Mo3Ni (Pm-3n)

Mo3Ni was modelled from Mo3Al (Pm-3n) by replacing Al by Ni.

The geometry is from r2SCAN (our DFT code, 500 eV cutoff) under symmetry constraints. Values from the hybrid HSE06 (our DFT code) and PBEsol (our DFT code) follow a separate relaxation.

Computing times, on virtual CPUs of a shared AMD EPYC server
Method | k-points | One run
r2SCAN (our DFT code) | 8×8×8 | 34 s on 1 CPU
PBEsol (our DFT code) | 8×8×8 | 22 s on 1 CPU
r2SCAN+rVV10 (VASP) | 8×8×8 | not given
TM (VASP) | 8×8×8 | not given
HSE06 (our DFT code) | 7×7×7 | 35 s on 6 CPUs
HISS (our DFT code) | 7×7×7 | 33 s on 6 CPUs
One run is the wall time to compute the 8-atom cell from scratch, at fixed geometry with those k-points, plus any analysis of its bands, orbitals and charges, which differs between methods.

The properties listed below are for a state with no moment on Ni. The resistivity is only the part that phonons cause in a perfect, ordered crystal, by the Boltzmann equation with harmonic phonons and no thermal expansion. In tests, half of 74 compounds measured 1.1 to 2 times r2SCAN's value, or 1.2 to 2.1 times PBEsol's, in part from their defects. A quarter measured more, carbides often several times as much, and a few about a third less than was computed. With a mean free path under about 3 nm a real metal's resistivity begins to saturate. That is left out, and may be why PBEsol puts titanium's and vanadium's about 25% high. Vanadium's is 60% high in r2SCAN, which makes its coupling too strong. HSE06 tends to make a metal's bands too wide and its moments too large, so a GGA is often nearer to measurement.

The crystal is cubic (Pm-3n). Its primitive cell in POSCAR format:
Mo3Ni
1.0
4.8566 0 0
0 4.8566 0
0 0 4.8566
Ni Mo
2 6
Direct
0 0 0
0.5 0.5 0.5
0.25 0 0.5
0.75 0 0.5
0.5 0.75 0
0.5 0.25 0
0 0.5 0.75
0 0.5 0.25

At 0 K, r2SCAN finds no imaginary vibration in a supercell of 216 atoms. In r2SCAN it is unstable against its elements.

Property | r2SCAN | HSE06 | PBEsol
Formation energy (eV/atom) | 0.065 | 0.155 | 0.022
Volume per atom (Å³) | 14.32 | 14.12 | 14.09
Resistivity from phonons at 300 K (mean over directions), in μΩ cm | 57.2 | n/a | 49.6
Bulk modulus (GPa) | n/a | 276 | 271

It has no band gap in r2SCAN, and the states at the Fermi level are mainly Mo d and Ni d. It has none in HSE06 or HISS either. The force field EAM disagrees on the bulk modulus, giving 199 GPa.